Crystal record: BaGa3Al (I4mm)

The starting structure is a calculated one from the Alexandria database (agm005808097).

Method
We optimised the atoms and lattice with plane-wave r2SCAN in our DFT code, keeping the symmetry. For comparison we relaxed it with PBEsol (our DFT code).

Computing times, on virtual CPUs of a shared AMD EPYC server
Method | k-points | One run
r2SCAN (our DFT code) | 8×8×8 | 90 s on 1 CPU
PBEsol (our DFT code) | 8×8×8 | 50 s on 1 CPU
r2SCAN+rVV10+SOC (our DFT code) | 8×8×8 | 1.7 min on 1 CPU
OFR2 (VASP) | 8×8×8 | not given
HSE06 (our DFT code) | 7×7×7 | 63 s on 4 CPUs
HISS (our DFT code) | 7×7×7 | 81 s on 4 CPUs
One run is the wall time to compute the 5-atom cell from scratch, at fixed geometry with those k-points, plus any analysis of its bands, orbitals and charges, which differs between methods.

The plasma energy is the unscreened one, from the bands' slopes on the Fermi surface, which was sampled on a fine grid of its own, and not on the k-mesh. It is not the plasmon's energy, which is shifted by transitions between bands. Among metals that have been measured, Drude fits to optical data mostly come within 10% of such values for simple and noble metals. They are up to about 40% lower for transition metals and their compounds, and lower still for strongly correlated ones. The mean over directions is a root mean square. The resistivity is only the part that phonons cause in a perfect, ordered crystal, by the Boltzmann equation with harmonic phonons and no thermal expansion. In tests, half of 74 compounds measured 1.1 to 2 times r2SCAN's value, or 1.2 to 2.1 times PBEsol's, in part from their defects. A quarter measured more, carbides often several times as much, and a few about a third less than was computed. The mean over directions is the inverse of the mean conductivity, and is near a polycrystal's value.

Structure
data_BaGa3Al
_symmetry_space_group_name_H-M 'I4mm'
_symmetry_Int_Tables_number 107
_cell_length_a 4.584
_cell_length_b 4.584
_cell_length_c 10.794
_cell_angle_alpha 90
_cell_angle_beta 90
_cell_angle_gamma 90
loop_
_atom_site_label
_atom_site_fract_x
_atom_site_fract_y
_atom_site_fract_z
Al1 0 0 0.3745
Ga1 0 0 0.6183
Ga2 0 0.5 0.248
Ba1 0 0 0.0005

Properties
Method | Formation energy (eV/atom) | Volume per atom (Å³) | Resistivity from phonons at 300 K (mean over directions), in μΩ cm | Drude plasma energy (mean over directions), in eV
r2SCAN | −0.454 | 22.68 | 23.2 | 4.56
PBEsol | −0.430 | 22.02 | 21.5 | 4.70

It has no band gap in r2SCAN. It has none in HSE06 or HISS either.

Stability
At 0 K, r2SCAN finds no imaginary vibration in a supercell of 135 atoms.